Relaxed structures: MgCu2SiTe3Se

In MgCu2SiTe3Se, every Si atom was replaced by Ge or Sn. Each began in the structure of MgCu2SiTe3Se, and the atoms and the lattice relaxed within its symmetry.

MgCu2SiTe3Se (Cm), relaxed in r2SCAN0:
{"group": "Cm", "cell": {"a": 8.489, "b": 8.529, "c": 7.126, "beta": 125.78}, "sites": [["Cu", "4b", 0.0085, 0.2626, 0.0233], ["Mg", "2a", 0.4839, 0.5, 0.4951], ["Se", "2a", 0.1065, 0.5, 0.2599], ["Si", "2a", 0.0126, 0.5, 0.5054], ["Te", "2a", 0.1467, 0, 0.2456], ["Te", "4b", 0.1356, 0.2675, 0.7714]]}

MgCu2GeTe3Se (Cm), relaxed in r2SCAN0:
{"group": "Cm", "cell": {"a": 8.537, "b": 8.569, "c": 7.201, "beta": 125.71}, "sites": [["Cu", "4b", 0.0091, 0.2632, 0.0232], ["Ge", "2a", 0.0126, 0.5, 0.5074], ["Mg", "2a", 0.483, 0.5, 0.4937], ["Se", "2a", 0.109, 0.5, 0.2536], ["Te", "2a", 0.1385, 0, 0.2398], ["Te", "4b", 0.1383, 0.2615, 0.7772]]}

MgCu2SnTe3Se (Cm), relaxed in r2SCAN0:
{"group": "Cm", "cell": {"a": 8.637, "b": 8.67, "c": 7.395, "beta": 125.3}, "sites": [["Cu", "4b", 0.0101, 0.2631, 0.0223], ["Mg", "2a", 0.483, 0.5, 0.4947], ["Se", "2a", 0.1163, 0.5, 0.2444], ["Sn", "2a", 0.0119, 0.5, 0.5079], ["Te", "2a", 0.1212, 0, 0.2326], ["Te", "4b", 0.1426, 0.2492, 0.7856]]}

MgCu2GeTe3Se (Cm), held on the lattice of MgCu2SiTe3Se, relaxed in r2SCAN:
{"group": "Cm", "cell": {"a": 8.513, "b": 8.529, "c": 7.134, "beta": 125.88}, "sites": [["Cu", "4b", 0.0085, 0.2626, 0.0235], ["Ge", "2a", 0.014, 0.5, 0.5079], ["Mg", "2a", 0.4819, 0.5, 0.4921], ["Se", "2a", 0.1085, 0.5, 0.2462], ["Te", "2a", 0.1349, 0, 0.2362], ["Te", "4b", 0.1407, 0.2587, 0.7829]]}

MgCu2GeTe3Se (Cm), held on the lattice of MgCu2SiTe3Se, relaxed in PBEsol:
{"group": "Cm", "cell": {"a": 8.483, "b": 8.48, "c": 7.066, "beta": 126.06}, "sites": [["Cu", "4b", 0.4928, 0.2371, 0.976], ["Ge", "2a", 0.4845, 0, 0.4913], ["Mg", "2a", 0.0177, 0, 0.5099], ["Se", "2a", 0.3921, 0, 0.7578], ["Te", "2a", 0.3656, 0.5, 0.7679], ["Te", "4b", 0.3583, 0.2422, 0.2129]]}

MgCu2GeTe3Se (Cm), held on the lattice of MgCu2SiTe3Se, relaxed in r2SCAN0:
{"group": "Cm", "cell": {"a": 8.492, "b": 8.53, "c": 7.125, "beta": 125.81}, "sites": [["Cu", "4b", 0.009, 0.2632, 0.0237], ["Ge", "2a", 0.0128, 0.5, 0.5077], ["Mg", "2a", 0.4825, 0.5, 0.4929], ["Se", "2a", 0.109, 0.5, 0.2525], ["Te", "2a", 0.1381, 0, 0.2392], ["Te", "4b", 0.1387, 0.2609, 0.7778]]}

MgCu2GeTe3Se (Cm), held on the lattice of MgCu2SiTe3Se, relaxed in HSE06:
{"group": "Cm", "cell": {"a": 8.527, "b": 8.567, "c": 7.153, "beta": 125.79}, "sites": [["Cu", "4b", 0.0086, 0.2633, 0.0238], ["Ge", "2a", 0.0131, 0.5, 0.5077], ["Mg", "2a", 0.4832, 0.5, 0.4932], ["Se", "2a", 0.1096, 0.5, 0.2515], ["Te", "2a", 0.1374, 0, 0.238], ["Te", "4b", 0.1387, 0.2604, 0.7787]]}
